Relaxed structures: FeRhPd

Films of FeRhPd with (110) faces were cut to different thicknesses. Each has the bulk's composition, and bare surfaces. The in-plane lattice was held at the bulk's, and all atoms relaxed.

The (110) surface of FeRhPd (P4/nmm), 3.8 Å film, spin-polarized, relaxed in PBEsol:
12
Lattice="11.0218 0 0 0 3.7966 0 0 0 14.8983" pbc="T T F"
Pd 6.55 0.949 6.494
Pd 4.472 2.847 6.494
Fe 2.698 0.949 6.571
Rh 10.049 0.949 6.558
Rh 0.972 2.847 6.558
Fe 8.324 2.847 6.571
Rh 0.972 0.949 8.341
Fe 8.324 0.949 8.328
Fe 2.698 2.847 8.328
Rh 10.049 2.847 8.341
Pd 4.472 0.949 8.404
Pd 6.55 2.847 8.404

The (110) surface of FeRhPd (P4/nmm), 5.7 Å film, spin-polarized, relaxed in PBEsol:
18
Lattice="11.0218 0 0 0 3.7966 0 0 0 16.7967" pbc="T T F"
Pd 6.592 0.949 6.437
Pd 4.43 2.847 6.437
Fe 2.678 0.949 6.648
Rh 10.018 0.949 6.562
Rh 1.004 2.847 6.562
Fe 8.344 2.847 6.648
Rh 0.955 0.949 8.398
Pd 4.542 0.949 8.398
Fe 8.256 0.949 8.398
Fe 2.766 2.847 8.398
Pd 6.48 2.847 8.398
Rh 10.067 2.847 8.398
Fe 2.678 0.949 10.149
Fe 8.344 2.847 10.149
Rh 10.018 0.949 10.235
Rh 1.004 2.847 10.235
Pd 6.592 0.949 10.36
Pd 4.43 2.847 10.36

The (110) surface of FeRhPd (P4/nmm), 7.6 Å film, spin-polarized, relaxed in PBEsol:
24
Lattice="11.0218 0 0 0 3.7966 0 0 0 18.695" pbc="T T F"
Pd 6.614 0.949 6.424
Pd 4.408 2.847 6.424
Fe 2.662 0.949 6.614
Rh 10.017 0.949 6.563
Rh 1.005 2.847 6.563
Fe 8.36 2.847 6.614
Pd 4.524 0.949 8.346
Pd 6.498 2.847 8.346
Rh 0.955 0.949 8.4
Rh 10.067 2.847 8.4
Fe 8.277 0.949 8.452
Fe 2.744 2.847 8.452
Fe 2.744 0.949 10.243
Fe 8.277 2.847 10.243
Pd 6.498 0.949 10.349
Rh 10.067 0.949 10.295
Rh 0.955 2.847 10.295
Pd 4.524 2.847 10.349
Rh 1.005 0.949 12.132
Fe 8.36 0.949 12.081
Fe 2.662 2.847 12.081
Rh 10.017 2.847 12.132
Pd 4.408 0.949 12.271
Pd 6.614 2.847 12.271
